Relaxed structures: GaAlAs2

Films of GaAlAs2 with (11-20) faces were cut to different thicknesses. Each has the bulk's composition, and bare surfaces. Indices refer to the conventional cell of the ordered crystal (R3m). On the cubic axes of the simpler crystal in which Al and Ga aren't told apart, (11-20) is of the type {110}. The in-plane lattice was held at the bulk's, and all atoms relaxed.

The (11-20) surface of GaAlAs2 (R3m), 16.1 Å film, relaxed in PBEsol (GPAW):
32
Lattice="6.9636 0.0008 0 -2.3245 6.5683 0 0 0 27.0815" pbc="T T F"
As 3.397 2.52 6.258
As -1.254 5.809 6.26
Al 3.181 0.211 7.006
Ga 5.516 3.488 6.979
Al 2.409 3.224 8.406
Ga -2.247 6.515 8.423
As 0.083 2.414 8.54
As 2.388 5.687 8.541
As 3.518 2.427 10.483
As -1.11 5.718 10.493
Ga -1.112 3.246 10.555
Al 1.222 6.528 10.556
Al 2.383 3.245 12.507
Ga -2.27 6.528 12.513
As 0.063 2.425 12.555
As 2.37 5.703 12.561
As 3.532 2.419 14.521
As -1.1 5.709 14.526
Ga -1.108 3.244 14.569
Al 1.221 6.529 14.575
Al 2.384 3.244 16.526
Ga -2.274 6.53 16.527
As 0.052 2.434 16.589
As 2.355 5.711 16.599
As 3.55 2.403 18.541
As -1.079 5.699 18.542
Ga -1.085 3.231 18.659
Al 1.247 6.508 18.676
Ga 6.678 0.203 20.102
Al 2.019 3.495 20.075
As -0.092 2.525 20.822
As 2.235 5.804 20.824
